Relaxed structures: Y8GeTe3Se3

In Y8GeTe3Se3, one Te atom in 6 was replaced by S or I. All runs used one cell of 30 atoms, in which the atoms and the lattice relaxed.

Y8GeTe3Se3 (R-3m), relaxed in r2SCAN:
{"group": "R-3m", "cell": {"a": 8.313, "c": 20.953}, "sites": [["Ge", "3a", 0, 0, 0], ["Se", "9e", 0, 0.5, 0], ["Te", "9d", 0, 0.5, 0.5], ["Y", "6c", 0, 0, 0.2612], ["Y", "18h", 0.0023, 0.5011, 0.7409]]}

Y8GeTe3Se3 (R-3m), relaxed in PBEsol:
{"group": "R-3m", "cell": {"a": 8.198, "c": 20.701}, "sites": [["Ge", "3a", 0, 0, 0], ["Se", "9e", 0, 0.5, 0], ["Te", "9d", 0, 0.5, 0.5], ["Y", "6c", 0, 0, 0.2608], ["Y", "18h", 0.0008, 0.5004, 0.7414]]}

S substituting for Te in Y8GeTe3Se3 (R-3m), 1 in 6, relaxed in r2SCAN:
{"group": "C2/m", "cell": {"a": 14.325, "b": 8.288, "c": 14.561, "beta": 109.21}, "sites": [["Ge", "4i", 0.248, 0.5, 0.7461], ["S", "2d", 0, 0.5, 0.5], ["Se", "4i", 0.2461, 0, 0.7373], ["Se", "8j", 0.001, 0.2489, 0.2512], ["Te", "2a", 0, 0, 0], ["Te", "4e", 0.25, 0.25, 0], ["Te", "4f", 0.25, 0.25, 0.5], ["Y", "4i", 0.1094, 0.5, 0.3706], ["Y", "4i", 0.1202, 0.5, 0.8593], ["Y", "4i", 0.1204, 0, 0.8567], ["Y", "4i", 0.1214, 0, 0.3647], ["Y", "8j", 0.1191, 0.2643, 0.627], ["Y", "8j", 0.1324, 0.2502, 0.1413]]}

S substituting for Te in Y8GeTe3Se3 (R-3m), 1 in 6, relaxed in PBEsol:
{"group": "C2/m", "cell": {"a": 14.148, "b": 8.177, "c": 14.362, "beta": 109.19}, "sites": [["Ge", "4i", 0.2479, 0.5, 0.7462], ["S", "2d", 0, 0.5, 0.5], ["Se", "4i", 0.2457, 0, 0.7358], ["Se", "8j", 0.0009, 0.2491, 0.2513], ["Te", "2a", 0, 0, 0], ["Te", "4e", 0.25, 0.25, 0], ["Te", "4f", 0.25, 0.25, 0.5], ["Y", "4i", 0.1095, 0.5, 0.3714], ["Y", "4i", 0.1198, 0.5, 0.8602], ["Y", "4i", 0.1209, 0, 0.8567], ["Y", "4i", 0.1209, 0, 0.3653], ["Y", "8j", 0.1183, 0.2639, 0.626], ["Y", "8j", 0.1321, 0.2517, 0.1409]]}

I substituting for Te in Y8GeTe3Se3 (R-3m), 1 in 6, relaxed in r2SCAN:
{"group": "C2/m", "cell": {"a": 14.383, "b": 8.326, "c": 14.823, "beta": 109.07}, "sites": [["Ge", "4i", 0.2495, 0.5, 0.7495], ["I", "2d", 0, 0.5, 0.5], ["Se", "4i", 0.2492, 0.5, 0.2436], ["Se", "8j", 0, 0.2511, 0.2513], ["Te", "2a", 0, 0, 0], ["Te", "4e", 0.25, 0.25, 0], ["Te", "4f", 0.25, 0.25, 0.5], ["Y", "4i", 0.1181, 0, 0.8581], ["Y", "4i", 0.1217, 0.5, 0.8606], ["Y", "4i", 0.1218, 0, 0.3611], ["Y", "4i", 0.1257, 0.5, 0.3529], ["Y", "8j", 0.1296, 0.247, 0.139], ["Y", "8j", 0.1346, 0.2444, 0.6426]]}

I substituting for Te in Y8GeTe3Se3 (R-3m), 1 in 6, relaxed in PBEsol:
{"group": "C2/m", "cell": {"a": 14.178, "b": 8.212, "c": 14.63, "beta": 109.03}, "sites": [["Ge", "4i", 0.2496, 0, 0.2494], ["I", "2a", 0, 0, 0], ["Se", "4i", 0.2493, 0, 0.7446], ["Se", "8j", 0.0001, 0.2493, 0.751], ["Te", "2d", 0, 0.5, 0.5], ["Te", "4e", 0.25, 0.25, 0], ["Te", "4f", 0.25, 0.25, 0.5], ["Y", "4i", 0.1184, 0.5, 0.3588], ["Y", "4i", 0.121, 0.5, 0.8621], ["Y", "4i", 0.1211, 0, 0.3613], ["Y", "4i", 0.1247, 0, 0.8544], ["Y", "8j", 0.1291, 0.2518, 0.6383], ["Y", "8j", 0.1331, 0.2555, 0.1412]]}
